Relaxed structures: Mg2C3

In Mg2C3, one Mg atom in 16 was replaced by Mo, Ag or Bi. All runs used one cell of 40 atoms, in which the atoms and the lattice relaxed.

Mg2C3 (Pnnm), relaxed in BEEF-vdW (VASP):
{"group": "Pnnm", "cell": {"a": 5.302, "b": 6.444, "c": 3.737}, "sites": [["C", "2a", 0, 0, 0], ["C", "4g", 0.2062, 0.1177, 0], ["Mg", "4g", 0.1073, 0.2914, 0.5]]}

Mg2C3 (Pnnm), relaxed in r2SCAN+D3(BJ) (our DFT code):
{"group": "Pnnm", "cell": {"a": 5.249, "b": 6.37, "c": 3.695}, "sites": [["C", "2a", 0, 0, 0], ["C", "4g", 0.2078, 0.1172, 0], ["Mg", "4g", 0.1085, 0.291, 0.5]]}

Mo substituting for Mg in Mg2C3 (Pnnm), 1 in 16, relaxed in r2SCAN (our DFT code):
40
Lattice="-5.2319 6.4683 0 -5.1917 -6.4362 0 5.2118 -0.0161 7.4098" pbc="T T T"
Mg -7.246 -1.354 0
Mg -2.034 -1.231 0
C -9.28 -0.77 0
C -4.177 -0.702 0
C -5.313 0.031 0
C -10.269 0.186 0
C -6.425 0.751 0
C -1.054 0.797 0
Mo -8.577 1.313 0
Mg -3.166 1.353 0
C -3.636 -3.991 1.797
C -2.546 -3.211 1.828
C -1.497 -2.434 1.827
Mg -4.643 -1.846 1.831
Mg -5.817 1.85 1.827
Mg -0.578 1.887 1.84
Mg -4.61 4.574 1.841
C -6.736 -2.459 1.881
C -3.711 2.459 1.865
C -2.626 3.218 1.873
Mg -3.159 -5.116 3.705
Mg -2.025 -1.331 3.707
C -4.129 -0.759 3.706
C 1.083 -0.775 3.704
C -5.206 0.008 3.705
C 0.006 -0.008 3.704
C -6.284 0.775 3.708
C -1.073 0.759 3.702
Mg -3.179 1.336 3.705
Mg -2.045 5.121 3.703
C -2.606 -3.234 5.537
C -1.524 -2.475 5.529
C 1.501 2.443 5.545
Mg -0.558 -4.565 5.57
Mg -4.59 -1.878 5.569
Mg 0.569 -1.862 5.579
Mg -0.605 1.834 5.583
C -3.657 2.462 5.612
C -2.566 3.241 5.582
C -1.518 4.019 5.583

Mo substituting for Mg in Mg2C3 (Pnnm), 1 in 16, relaxed in BEEF-vdW (VASP):
40
Lattice="-5.2741 6.5118 0 -5.2296 -6.4763 0 5.2518 -0.0178 7.4492" pbc="T T T"
Mg -7.31 -1.354 0
Mg -2.054 -1.239 0
C -9.357 -0.767 0
C -4.211 -0.717 0
C -5.347 0.024 0
C -10.34 0.21 0
C -6.457 0.761 0
C -1.066 0.799 0
Mo -8.632 1.327 0
Mg -3.186 1.36 0
C -3.659 -4.018 1.81
C -2.564 -3.232 1.838
C -1.513 -2.446 1.838
Mg -4.685 -1.859 1.843
Mg -5.858 1.865 1.838
Mg -0.578 1.898 1.845
Mg -4.653 4.607 1.849
C -6.792 -2.471 1.888
C -3.738 2.474 1.874
C -2.649 3.24 1.881
Mg -3.176 -5.152 3.726
Mg -2.048 -1.337 3.73
C -4.166 -0.765 3.725
C 1.086 -0.783 3.724
C -5.247 0.009 3.725
C 0.005 -0.008 3.724
C -6.329 0.784 3.73
C -1.077 0.766 3.72
Mg -3.198 1.342 3.723
Mg -2.07 5.157 3.719
Mg -0.556 -4.596 5.604
C -2.626 -3.254 5.568
C -1.54 -2.489 5.561
Mg -4.631 -1.887 5.6
Mg 0.567 -1.877 5.607
Mg -0.606 1.847 5.611
C -3.681 2.476 5.639
C 1.514 2.457 5.575
C -2.586 3.262 5.611
C -1.535 4.048 5.611

Mo substituting for Mg in Mg2C3 (Pnnm), 1 in 16, relaxed in r2SCAN+D3(BJ) (our DFT code):
40
Lattice="-5.2169 6.4369 0 -5.1779 -6.4058 0 5.1974 -0.0155 7.3636" pbc="T T T"
Mg -7.222 -1.351 0
Mg -2.028 -1.227 0
C -9.249 -0.769 0
C -4.16 -0.698 0
C -5.298 0.03 0
C -10.244 0.178 0
C -6.412 0.746 0
C -1.054 0.793 0
Mo -8.555 1.308 0
Mg -3.159 1.345 0
C -3.633 -3.966 1.791
C -2.539 -3.195 1.818
C -1.488 -2.423 1.815
Mg -4.629 -1.837 1.82
Mg -5.801 1.841 1.815
Mg -0.579 1.88 1.832
Mg -4.596 4.55 1.831
C -6.714 -2.448 1.869
C -3.704 2.447 1.853
C -2.618 3.202 1.861
Mg -3.152 -5.091 3.681
Mg -2.018 -1.325 3.682
C -4.114 -0.755 3.684
C 1.084 -0.771 3.68
C -5.192 0.008 3.683
C 0.006 -0.008 3.681
C -6.271 0.771 3.685
C -1.074 0.755 3.679
Mg -3.171 1.33 3.683
Mg -2.038 5.096 3.681
Mg -0.559 -4.542 5.532
C -2.599 -3.219 5.502
C -1.516 -2.464 5.494
Mg -4.577 -1.871 5.533
Mg 0.569 -1.852 5.543
Mg -0.603 1.825 5.549
C 1.494 2.431 5.511
C -2.558 3.226 5.546
C -1.507 3.998 5.549
C -3.653 2.455 5.573

Ag substituting for Mg in Mg2C3 (Pnnm), 1 in 16, spin-polarized, relaxed in r2SCAN (our DFT code):
40
Lattice="-5.3119 6.4878 0 -5.2986 -6.477 0 5.3053 -0.0054 7.3454" pbc="T T T"
Mg -2.06 -1.352 0
Mg -7.441 -1.27 0
C -9.618 -0.832 0
C -4.15 -0.818 0
C -5.227 -0.048 0
C -0.043 -0.019 0
C -1.14 0.733 0
C -6.268 0.754 0
Ag -8.439 1.309 0
Mg -3.234 1.311 0
C -6.876 -2.467 1.829
Mg -4.76 -1.871 1.833
Mg -5.876 1.896 1.83
Mg -0.562 1.889 1.797
C -3.745 2.492 1.846
C -2.66 3.249 1.838
C -3.77 -3.921 1.898
C -2.654 -3.217 1.879
C -1.539 -2.505 1.867
Mg -4.743 4.577 1.857
Mg -3.204 -5.143 3.675
Mg -2.1 -1.316 3.679
C -4.213 -0.725 3.669
C 1.092 -0.731 3.676
C -5.309 0.018 3.676
C -0.004 0.013 3.669
C -6.404 0.762 3.682
C -1.099 0.756 3.664
Mg -3.21 1.34 3.67
Mg -2.107 5.166 3.666
C -3.776 2.562 5.447
Mg -0.555 -4.594 5.549
C -2.653 -3.234 5.507
C -1.571 -2.473 5.516
Mg -4.736 -1.906 5.488
Mg 0.545 -1.876 5.512
Mg -0.57 1.891 5.515
C 1.56 2.487 5.5
C -2.661 3.265 5.466
C -1.546 3.977 5.478

Ag substituting for Mg in Mg2C3 (Pnnm), 1 in 16, spin-polarized, relaxed in PBEsol (our DFT code):
40
Lattice="-5.3061 6.483 0 -5.302 -6.4797 0 5.3041 -0.0016 7.3031" pbc="T T T"
Mg -2.068 -1.356 0
Mg -7.436 -1.274 0
C -9.6 -0.819 0
C -4.159 -0.814 0
C -5.243 -0.045 0
C -0.043 -0.01 0
C -1.155 0.727 0
C -6.291 0.758 0
Ag -8.429 1.284 0
Mg -3.241 1.305 0
C -6.869 -2.476 1.815
Mg -4.752 -1.891 1.822
Mg -5.882 1.907 1.82
Mg -0.554 1.889 1.779
C -3.75 2.491 1.835
C -2.657 3.245 1.825
Mg -4.742 4.574 1.845
C -3.763 -3.945 1.857
C -2.653 -3.222 1.857
C -1.539 -2.495 1.857
Mg -3.209 -5.143 3.646
C -4.206 -0.732 3.645
C -1.099 0.761 3.642
Mg -2.097 5.166 3.645
Mg -2.095 -1.315 3.659
C 1.098 -0.733 3.659
C -5.306 0.015 3.652
C -0.002 0.014 3.651
C -6.404 0.762 3.661
Mg -3.211 1.338 3.657
C -3.765 2.536 5.446
C -2.655 3.26 5.446
C -1.542 3.986 5.446
Mg -0.552 -4.593 5.524
C -2.655 -3.236 5.478
C -1.565 -2.478 5.488
Mg -4.74 -1.907 5.458
Mg 0.552 -1.893 5.481
Mg -0.578 1.905 5.483
C 1.554 2.49 5.468

Ag substituting for Mg in Mg2C3 (Pnnm), 1 in 16, spin-polarized, relaxed in BEEF-vdW (VASP):
40
Lattice="-5.3476 6.5409 0 -5.3361 -6.5315 0 5.3418 -0.0047 7.3938" pbc="T T T"
Mg -2.071 -1.378 0
Mg -7.501 -1.268 0
C -9.701 -0.863 0
C -4.177 -0.837 0
C -5.252 -0.054 0
C -0.046 -0.029 0
C -1.139 0.742 0
C -6.289 0.766 0
Ag -8.494 1.327 0
Mg -3.248 1.312 0
C -6.931 -2.482 1.834
Mg -4.796 -1.891 1.849
Mg -5.916 1.92 1.84
Mg -0.555 1.907 1.811
C -3.764 2.508 1.849
C -2.677 3.276 1.842
C -2.676 -3.242 1.913
C -1.555 -2.523 1.888
Mg -4.783 4.606 1.873
C -3.8 -3.944 1.95
Mg -3.223 -5.188 3.71
Mg -2.119 -1.326 3.706
C -4.247 -0.733 3.694
C 1.095 -0.737 3.7
C -5.347 0.019 3.7
C -0.005 0.014 3.694
C -6.444 0.771 3.704
C -1.102 0.766 3.69
Mg -3.229 1.348 3.684
Mg -2.124 5.21 3.687
C -3.805 2.593 5.444
Mg -4.778 -1.93 5.521
Mg 0.545 -1.896 5.545
C 1.578 2.503 5.545
C -2.682 3.295 5.481
C -1.561 4.013 5.505
Mg -0.55 -4.629 5.583
C -2.671 -3.26 5.552
C -1.589 -2.487 5.56
Mg -0.574 1.915 5.554

Ag substituting for Mg in Mg2C3 (Pnnm), 1 in 16, spin-polarized, relaxed in r2SCAN+D3(BJ) (our DFT code):
40
Lattice="-5.2989 6.4572 0 -5.2846 -6.4456 0 5.2917 -0.0058 7.2958" pbc="T T T"
Mg -7.42 -1.266 0
Mg -2.055 -1.342 0
C -9.588 -0.826 0
C -4.134 -0.811 0
C -5.214 -0.047 0
C -0.043 -0.018 0
C -6.258 0.749 0
C -1.142 0.73 0
Ag -8.422 1.296 0
Mg -3.228 1.307 0
C -6.854 -2.456 1.819
Mg -4.748 -1.859 1.82
Mg -5.86 1.886 1.819
Mg -0.564 1.881 1.784
C -3.74 2.482 1.836
C -2.653 3.233 1.828
Mg -4.728 4.555 1.846
C -3.763 -3.901 1.879
C -2.646 -3.202 1.862
C -1.53 -2.495 1.851
Mg -3.196 -5.119 3.648
C -4.198 -0.721 3.644
C -0.004 0.013 3.644
C -1.1 0.752 3.638
Mg -3.203 1.332 3.648
Mg -2.101 5.143 3.643
Mg -2.094 -1.309 3.653
C 1.094 -0.726 3.652
C -5.296 0.019 3.651
C -6.392 0.758 3.658
Mg -4.721 -1.896 5.449
C -3.77 2.55 5.417
C -2.653 3.25 5.434
C -1.537 3.957 5.445
Mg -0.557 -4.571 5.511
C -2.646 -3.218 5.468
C -1.562 -2.462 5.477
Mg 0.544 -1.865 5.475
Mg -0.569 1.88 5.477
C 1.551 2.476 5.46

Ag substituting for Mg in Mg2C3 (Pnnm), 1 in 16, spin-polarized, relaxed in HSE06 (our DFT code):
40
Lattice="-5.3203 6.4884 0 -5.3018 -6.4733 0 5.3111 -0.0075 7.3467" pbc="T T T"
Mg -7.453 -1.273 0
Mg -2.075 -1.337 0
C -9.632 -0.83 0
C -4.158 -0.81 0
C -5.233 -0.043 0
C -0.04 -0.022 0
C -1.132 0.733 0
C -6.274 0.751 0
Ag -8.448 1.307 0
Mg -3.228 1.317 0
C -6.888 -2.464 1.836
Mg -4.776 -1.86 1.832
Mg -5.869 1.889 1.827
Mg -0.563 1.89 1.797
C -2.664 3.249 1.844
C -3.771 -3.91 1.891
C -2.655 -3.215 1.87
C -1.542 -2.512 1.856
C -3.744 2.493 1.852
Mg -4.751 4.576 1.856
Mg -3.196 -5.142 3.675
Mg -2.112 -1.313 3.679
C -4.223 -0.722 3.672
C 1.088 -0.729 3.675
C -5.316 0.02 3.679
C -0.005 0.012 3.668
C -6.406 0.762 3.683
C -1.095 0.754 3.663
Mg -3.206 1.339 3.672
Mg -2.121 5.167 3.668
Mg -0.554 -4.591 5.55
C -2.654 -3.232 5.503
C -1.577 -2.472 5.511
Mg -4.742 -1.905 5.491
Mg 0.535 -1.868 5.515
Mg -0.558 1.881 5.519
C 1.567 2.486 5.495
C -3.78 2.57 5.455
C -2.665 3.265 5.477
C -1.551 3.969 5.491

Bi substituting for Mg in Mg2C3 (Pnnm), 1 in 16, relaxed in r2SCAN (our DFT code):
40
Lattice="-5.3948 6.5333 0 -5.2597 -6.4236 0 5.3272 -0.0548 7.5476" pbc="T T T"
Mg -2.019 -1.52 0
Mg -7.425 -1.449 0
C -4.072 -0.863 0
C -9.621 -0.744 0
C -5.162 -0.135 0
C -0.053 -0.049 0
C -6.21 0.679 0
C -1.049 0.796 0
Bi -8.374 1.33 0
Mg -3.227 1.331 0
C -3.79 2.48 1.815
C -1.497 -2.522 1.92
C -6.906 -2.392 1.908
Mg -5.901 1.924 1.91
C -2.72 3.25 1.861
Mg -4.806 4.606 1.943
Mg -4.801 -1.74 1.972
Mg -0.583 1.955 1.976
C -2.682 -3.09 2.138
C -3.835 -3.696 2.286
C 1.081 -0.68 3.73
C -0.031 0.042 3.747
Mg -3.236 1.404 3.705
Mg -3.168 -5.075 3.843
Mg -2.135 -1.311 3.767
C -4.246 -0.625 3.818
C -5.358 0.097 3.801
C -6.47 0.82 3.78
C -1.143 0.766 3.768
Mg -2.202 5.167 3.78
C -3.903 2.783 5.262
C -2.75 3.389 5.409
Mg -0.515 -4.524 5.572
C -1.578 -2.447 5.639
Mg -4.738 -1.872 5.605
Mg 0.526 -1.795 5.576
Mg -0.574 1.869 5.637
C -1.565 3.957 5.627
C -2.653 -3.228 5.687
C 1.537 2.425 5.732

Bi substituting for Mg in Mg2C3 (Pnnm), 1 in 16, relaxed in PBEsol (our DFT code):
40
Lattice="-5.405 6.5126 0 -5.2614 -6.3966 0 5.3332 -0.058 7.5163" pbc="T T T"
Mg -2.023 -1.496 0
Mg -7.426 -1.416 0
C -4.076 -0.853 0
C -9.612 -0.712 0
C -5.176 -0.128 0
C -0.046 -0.038 0
C -6.238 0.676 0
C -1.06 0.797 0
Mg -3.231 1.327 0
Bi -8.393 1.374 0
C -3.804 2.474 1.81
C -1.494 -2.509 1.909
C -6.904 -2.378 1.9
Mg -5.91 1.915 1.902
C -2.725 3.241 1.854
Mg -4.81 4.594 1.929
Mg -4.8 -1.734 1.959
Mg -0.593 1.942 1.961
C -2.682 -3.081 2.12
C -3.837 -3.705 2.247
C 1.088 -0.687 3.713
C -0.03 0.037 3.73
Mg -3.239 1.395 3.691
Mg -3.167 -5.059 3.825
Mg -2.136 -1.306 3.754
C -4.246 -0.629 3.803
C -5.363 0.095 3.786
C -6.481 0.819 3.766
C -1.147 0.761 3.751
Mg -2.208 5.149 3.762
C -3.909 2.75 5.269
C -2.753 3.373 5.396
Mg -0.521 -4.513 5.555
C -1.571 -2.436 5.617
Mg -4.738 -1.86 5.587
Mg 0.533 -1.792 5.557
Mg -0.577 1.857 5.615
C -1.566 3.946 5.607
C -2.653 -3.214 5.662
C 1.529 2.415 5.706

Bi substituting for Mg in Mg2C3 (Pnnm), 1 in 16, relaxed in BEEF-vdW (VASP):
40
Lattice="-5.4249 6.5849 0 -5.2975 -6.4813 0 5.3612 -0.0518 7.5891" pbc="T T T"
Mg -7.475 -1.466 0
Mg -2.037 -1.541 0
C -4.103 -0.879 0
C -9.709 -0.78 0
C -5.188 -0.132 0
C -0.062 -0.053 0
C -6.226 0.705 0
C -1.05 0.814 0
Bi -8.433 1.322 0
Mg -3.243 1.345 0
C -3.803 2.496 1.83
C -1.516 -2.542 1.934
C -6.955 -2.41 1.918
Mg -5.931 1.941 1.921
C -2.734 3.279 1.874
Mg -4.834 -1.764 1.984
Mg -0.584 1.974 1.985
Mg -4.842 4.64 1.957
C -2.704 -3.121 2.148
C -3.862 -3.734 2.296
Mg -3.252 1.41 3.729
Mg -2.149 -1.318 3.79
C 1.085 -0.689 3.753
C -4.276 -0.637 3.836
C -0.03 0.042 3.769
C -5.391 0.094 3.821
C -6.505 0.827 3.802
C -1.143 0.776 3.787
Mg -2.213 5.215 3.799
Mg -3.188 -5.124 3.86
C -3.926 2.799 5.293
C -2.768 3.412 5.441
Mg -0.52 -4.559 5.604
Mg -4.778 -1.893 5.632
Mg 0.528 -1.816 5.606
C -2.67 -3.254 5.715
C -1.594 -2.462 5.671
Mg -0.57 1.89 5.668
C -1.579 3.991 5.655
C 1.558 2.444 5.759

Bi substituting for Mg in Mg2C3 (Pnnm), 1 in 16, relaxed in r2SCAN+D3(BJ) (our DFT code):
40
Lattice="-5.3837 6.498 0 -5.2456 -6.3863 0 5.3146 -0.0558 7.4973" pbc="T T T"
Mg -2.01 -1.506 0
Mg -7.406 -1.433 0
C -4.055 -0.857 0
C -9.591 -0.732 0
C -5.148 -0.134 0
C -0.053 -0.047 0
C -6.199 0.673 0
C -1.054 0.79 0
Bi -8.357 1.337 0
Mg -3.221 1.322 0
C -3.786 2.467 1.803
C -2.714 3.233 1.849
C -1.489 -2.511 1.907
C -6.884 -2.377 1.896
Mg -5.888 1.911 1.898
Mg -4.792 4.58 1.93
Mg -4.79 -1.725 1.957
Mg -0.586 1.943 1.959
C -2.676 -3.072 2.125
C -3.83 -3.676 2.266
Mg -2.128 -1.304 3.741
C 1.083 -0.675 3.703
C -0.031 0.041 3.72
C -1.145 0.759 3.741
Mg -3.229 1.397 3.68
Mg -3.16 -5.045 3.817
C -4.232 -0.619 3.794
C -5.346 0.097 3.777
C -6.46 0.815 3.756
Mg -2.198 5.138 3.756
C -3.899 2.766 5.231
C -2.745 3.37 5.372
Mg -0.517 -4.499 5.538
Mg 0.525 -1.781 5.541
C -2.645 -3.209 5.649
C -1.57 -2.433 5.601
Mg -4.723 -1.862 5.567
Mg -0.573 1.855 5.6
C -1.558 3.931 5.59
C 1.528 2.412 5.695

Bi substituting for Mg in Mg2C3 (Pnnm), 1 in 16, relaxed in HSE06 (our DFT code):
40
Lattice="-5.3992 6.5293 0 -5.2553 -6.4126 0 5.3272 -0.0584 7.5545" pbc="T T T"
Mg -2.028 -1.523 0
Mg -7.422 -1.438 0
C -4.078 -0.858 0
C -9.609 -0.709 0
C -5.163 -0.133 0
C -0.048 -0.033 0
C -6.217 0.669 0
C -1.047 0.797 0
Bi -8.362 1.344 0
Mg -3.222 1.332 0
C -3.789 2.481 1.815
C -1.5 -2.521 1.919
C -6.908 -2.387 1.909
Mg -5.896 1.924 1.91
C -2.723 3.248 1.862
Mg -4.816 4.61 1.939
Mg -4.805 -1.738 1.978
Mg -0.579 1.952 1.981
C -2.681 -3.089 2.137
C -3.83 -3.692 2.287
C 1.076 -0.678 3.732
C -0.031 0.041 3.749
Mg -3.229 1.404 3.708
Mg -3.157 -5.067 3.847
Mg -2.142 -1.31 3.773
C -4.251 -0.62 3.823
C -5.358 0.099 3.805
C -6.466 0.82 3.784
C -1.139 0.762 3.771
Mg -2.214 5.161 3.781
C -3.902 2.779 5.267
C -2.753 3.382 5.417
Mg -0.507 -4.519 5.573
C -1.581 -2.445 5.646
Mg -4.744 -1.861 5.616
Mg 0.522 -1.797 5.576
Mg -0.569 1.866 5.644
C -1.572 3.95 5.636
C -2.651 -3.223 5.692
C 1.538 2.422 5.739
